Relaxed structures: SnO

The amount of F in strained SnO was varied, by putting it in place of one O atom in cells of 32, 16 and 8 atoms. In each cell the atoms and the lattice normal to the strained plane relaxed.

SnO (Pmn21), under -0.5% of biaxial strain in the (010) plane, relaxed in PBE+D3(BJ) (VASP):
{"group": "Pmn2_1", "cell": {"a": 3.334, "b": 5.734, "c": 3.848}, "sites": [["O", "2a", 0, 0.8811, 0.7175], ["Sn", "2a", 0, 0.2359, 0.5325]]}

SnO (Pmn21), under -0.5% of biaxial strain in the (010) plane, relaxed in PBE+D3 (Quantum ESPRESSO):
{"group": "Pmn2_1", "cell": {"a": 3.334, "b": 5.861, "c": 3.848}, "sites": [["O", "2a", 0, 0.8844, 0.7191], ["Sn", "2a", 0, 0.2311, 0.5309]]}

SnO (Pmn21), under -0.5% of biaxial strain in the (010) plane, relaxed in r2SCAN+D3(BJ) (GPAW):
{"group": "Pmn2_1", "cell": {"a": 3.334, "b": 5.826, "c": 3.848}, "sites": [["O", "2a", 0, 0.8919, 0.7283], ["Sn", "2a", 0, 0.2287, 0.5217]]}

SnO (Pmn21), under -0.5% of biaxial strain in the (010) plane, relaxed in revPBE+D3 (SIESTA):
{"group": "Pmn2_1", "cell": {"a": 3.334, "b": 6.014, "c": 3.848}, "sites": [["O", "2a", 0, 0.879, 0.7062], ["Sn", "2a", 0, 0.2298, 0.5438]]}

F substituting for O in SnO (Pmn21), under -0.5% of biaxial strain in the (010) plane, 6.25% F, relaxed in PBE+D3(BJ) (VASP):
32
Lattice="-0.007 -6.6678 5.6883 -0.007 6.6678 5.6883 -7.6887 0 -5.6788" pbc="T T T"
Sn -7.615 -1.684 -1.364
Sn -7.615 1.684 -1.364
O -4.892 -3.318 -0.714
O -1.059 0 -0.676
O -4.892 3.318 -0.714
F -5.052 0 -0.619
O -6.827 -4.982 0.692
O -6.906 -1.685 0.681
O -3.036 -1.64 0.691
O -3.036 1.64 0.691
O -6.906 1.685 0.681
O -6.827 4.982 0.692
Sn -5.593 -3.311 1.327
Sn -5.593 3.311 1.327
Sn -1.794 0 1.368
Sn -5.877 0 1.56
Sn -3.578 -4.933 4.319
Sn -3.703 -1.651 4.329
Sn -3.703 1.651 4.329
Sn -3.578 4.933 4.319
Sn -7.535 -1.659 4.355
Sn -7.535 1.659 4.355
O -1.16 -3.38 4.981
O -4.944 0 5.009
O -1.13 0 4.995
O -1.16 3.38 4.981
O -3.025 -1.672 6.381
O -3.025 1.672 6.381
Sn -1.818 0 7.037
Sn -1.797 -3.348 7.051
Sn -5.629 0 7.057
Sn -1.797 3.348 7.051

F substituting for O in SnO (Pmn21), under -0.5% of biaxial strain in the (010) plane, 6.25% F, relaxed in revPBE+D3 (SIESTA):
32
Lattice="-0.007 -6.6678 5.9356 -0.007 6.6678 5.9356 -7.6887 0 -5.9256" pbc="T T T"
Sn -7.599 -1.692 -1.402
Sn -7.599 1.692 -1.402
O -4.909 -3.298 -0.77
O -4.909 3.298 -0.77
O -1.082 0 -0.71
F -5.09 0 -0.647
O -6.865 -4.964 0.738
O -6.969 -1.703 0.713
O -6.969 1.703 0.713
O -6.865 4.964 0.738
O -3.07 -1.629 0.762
O -3.07 1.629 0.762
Sn -5.525 -3.301 1.343
Sn -5.525 3.301 1.343
Sn -1.736 0 1.416
Sn -5.871 0 1.578
Sn -3.672 -1.648 4.542
Sn -3.672 1.648 4.542
Sn -3.478 -4.947 4.564
Sn -7.471 -1.658 4.573
Sn -7.471 1.658 4.573
Sn -3.478 4.947 4.564
O -1.243 -3.406 5.165
O -5.013 0 5.21
O -1.189 0 5.201
O -1.243 3.406 5.165
O -3.081 -1.678 6.672
O -3.081 1.678 6.672
Sn -1.743 -3.346 7.323
Sn -5.601 0 7.337
Sn -1.805 0 7.316
Sn -1.743 3.346 7.323

F substituting for O in SnO (Pmn21), under -0.5% of biaxial strain in the (010) plane, 12.5% F, relaxed in PBE+D3(BJ) (VASP):
16
Lattice="3.8396 0 5.7004 3.8561 0 -5.7116 3.8478 6.6678 -0.0056" pbc="T T T"
O 4.621 1.685 -5.037
Sn 5.954 3.323 -4.379
Sn 4.02 1.627 -1.364
Sn 4.115 4.869 -1.401
Sn 7.868 5.041 -1.37
O 2.719 0 -0.695
O 2.726 3.279 -0.74
O 6.574 3.389 -0.745
F 6.549 0 -0.645
O 4.701 1.658 0.69
O 4.613 4.983 0.669
O 8.549 5.01 0.685
Sn 1.984 0 1.341
Sn 5.946 3.345 1.327
Sn 5.767 0 1.535
Sn 4.107 1.799 4.305

F substituting for O in SnO (Pmn21), under -0.5% of biaxial strain in the (010) plane, 12.5% F, relaxed in revPBE+D3 (SIESTA):
16
Lattice="3.849 0 5.9565 3.8467 0 -5.9561 3.8478 6.6678 0.0002" pbc="T T T"
O 4.555 1.707 -5.223
Sn 6.012 3.33 -4.611
Sn 4.066 1.615 -1.39
Sn 4.21 4.867 -1.41
Sn 7.914 5.053 -1.389
O 2.664 3.263 -0.806
O 6.512 3.405 -0.806
O 2.631 0 -0.743
F 6.54 0 -0.645
O 4.647 1.661 0.741
O 4.556 4.961 0.734
O 8.495 5.007 0.742
Sn 6.013 3.338 1.345
Sn 1.991 0 1.378
Sn 5.786 0 1.584
Sn 4.211 1.801 4.547

F substituting for O in SnO (Pmn21), under -0.5% of biaxial strain in the (010) plane, 25% F, relaxed in PBE+D3(BJ) (VASP):
8
Lattice="-3.8475 -3.3339 0.0813 -3.8475 3.3339 0.0813 0.1188 0 -5.6773" pbc="T T T"
O -2.909 -1.647 -4.944
O -2.909 1.647 -4.944
Sn -1.622 0 -4.384
Sn -5.695 0 -3.953
Sn -3.568 -1.729 -1.345
Sn -3.568 1.729 -1.345
O -1.069 0 -0.75
F -5.118 0 -0.472

F substituting for O in SnO (Pmn21), under -0.5% of biaxial strain in the (010) plane, 25% F, relaxed in PBE+D3 (Quantum ESPRESSO):
8
Lattice="-3.8477 -3.3339 0.0905 -3.8477 3.3339 0.0905 0.1311 0 -5.7467" pbc="T T T"
O -2.889 -1.646 -5.015
O -2.889 1.646 -5.015
Sn -1.612 0 -4.456
Sn -5.705 0 -3.997
Sn -3.577 -1.73 -1.342
Sn -3.577 1.73 -1.342
O -1.066 0 -0.75
F -5.094 0 -0.435

F substituting for O in SnO (Pmn21), under -0.5% of biaxial strain in the (010) plane, 25% F, relaxed in r2SCAN+D3(BJ) (GPAW):
8
Lattice="-3.8475 -3.3339 0.0804 -3.8475 3.3339 0.0804 0.118 0 -5.6541" pbc="T T T"
O -2.86 -1.661 -4.989
O -2.86 1.661 -4.989
Sn -1.685 0 -4.387
Sn -5.743 0 -3.952
Sn -3.63 -1.746 -1.339
Sn -3.63 1.746 -1.339
O -1.047 0 -0.7
F -5.006 0 -0.36

F substituting for O in SnO (Pmn21), under -0.5% of biaxial strain in the (010) plane, 25% F, relaxed in revPBE+D3 (SIESTA):
8
Lattice="-3.8474 -3.3339 0.0781 -3.8474 3.3339 0.0781 0.1091 0 -5.8863" pbc="T T T"
O -2.968 -1.644 -5.11
O -2.968 1.644 -5.11
Sn -1.582 0 -4.583
Sn -5.682 0 -4.124
Sn -3.509 -1.714 -1.376
Sn -3.509 1.714 -1.376
O -1.109 0 -0.811
F -5.169 0 -0.508
